Relaxed structures: HfS2

In a sheet of HfS2, every Hf atom was replaced by Ti, Zr or Sn. Each began in the structure of HfS2, and the atoms and the in-plane lattice relaxed within its symmetry.

A sheet of HfS2, relaxed in PBEsol (Quantum ESPRESSO):
3
Lattice="-1.8055 3.1272 0 -1.8055 -3.1272 0 0 0 15.907" pbc="T T F"
S -1.806 1.042 6.51
Hf 0 0 7.954
S -1.806 -1.042 9.397

A sheet of HfS2, relaxed in rSCAN (VASP):
3
Lattice="-1.8186 3.15 0 -1.8186 -3.15 0 0 0 15.907" pbc="T T F"
S -1.819 1.05 6.528
Hf 0 0 7.954
S -1.819 -1.05 9.379

A sheet of HfS2, relaxed in rev-vdW-DF2 (CP2K):
3
Lattice="-1.8097 3.1345 0 -1.8097 -3.1345 0 0 0 15.907" pbc="T T F"
S -1.81 1.045 6.506
Hf 0 0 7.954
S -1.81 -1.045 9.401

A sheet of TiS2, relaxed in rSCAN (VASP):
3
Lattice="-1.7107 2.963 0 -1.7107 -2.963 0 0 0 15.7794" pbc="T T F"
S -1.711 0.988 6.491
Ti 0 0 7.89
S -1.711 -0.988 9.288

A sheet of TiS2, relaxed in rev-vdW-DF2 (CP2K):
3
Lattice="-1.6969 2.9391 0 -1.6969 -2.9391 0 0 0 15.7794" pbc="T T F"
S -1.697 0.98 6.462
Ti 0 0 7.89
S -1.697 -0.98 9.318

A sheet of ZrS2, relaxed in rSCAN (VASP):
3
Lattice="-1.8441 3.1941 0 -1.8441 -3.1941 0 0 0 15.911" pbc="T T F"
S -1.844 1.065 6.523
Zr 0 0 7.955
S -1.844 -1.065 9.388

A sheet of ZrS2, relaxed in rev-vdW-DF2 (CP2K):
3
Lattice="-1.8332 3.1752 0 -1.8332 -3.1752 0 0 0 15.911" pbc="T T F"
S -1.833 1.058 6.495
Zr 0 0 7.955
S -1.833 -1.058 9.416

A sheet of SnS2, relaxed in rev-vdW-DF2 (CP2K):
3
Lattice="-1.86 3.2217 0 -1.86 -3.2217 0 0 0 15.8767" pbc="T T F"
S -1.86 1.074 6.439
Sn 0 0 7.938
S -1.86 -1.074 9.437

A sheet of TiS2, held on the lattice of HfS2, relaxed in r2SCAN (VASP):
3
Lattice="-1.8193 3.1511 0 -1.8193 -3.1511 0 0 0 15.907" pbc="T T F"
S -1.819 1.05 6.64
Ti 0 0 7.954
S -1.819 -1.05 9.267

A sheet of TiS2, held on the lattice of HfS2, relaxed in PBEsol (Quantum ESPRESSO):
3
Lattice="-1.8044 3.1253 0 -1.8044 -3.1253 0 0 0 15.907" pbc="T T F"
S -1.804 1.042 6.646
Ti 0 0 7.954
S -1.804 -1.042 9.261

A sheet of TiS2, held on the lattice of HfS2, relaxed in LDA (GPAW):
3
Lattice="-1.7828 3.0878 0 -1.7828 -3.0878 0 0 0 15.907" pbc="T T F"
S -1.783 1.029 6.646
Ti 0 0 7.954
S -1.783 -1.029 9.261

A sheet of TiS2, held on the lattice of HfS2, relaxed in rSCAN (VASP):
3
Lattice="-1.8197 3.1518 0 -1.8197 -3.1518 0 0 0 15.907" pbc="T T F"
S -1.82 1.051 6.646
Ti 0 0 7.954
S -1.82 -1.051 9.261

A sheet of TiS2, held on the lattice of HfS2, relaxed in rev-vdW-DF2 (CP2K):
3
Lattice="-1.8097 3.1345 0 -1.8097 -3.1345 0 0 0 15.907" pbc="T T F"
S -1.81 1.045 6.621
Ti 0 0 7.954
S -1.81 -1.045 9.286
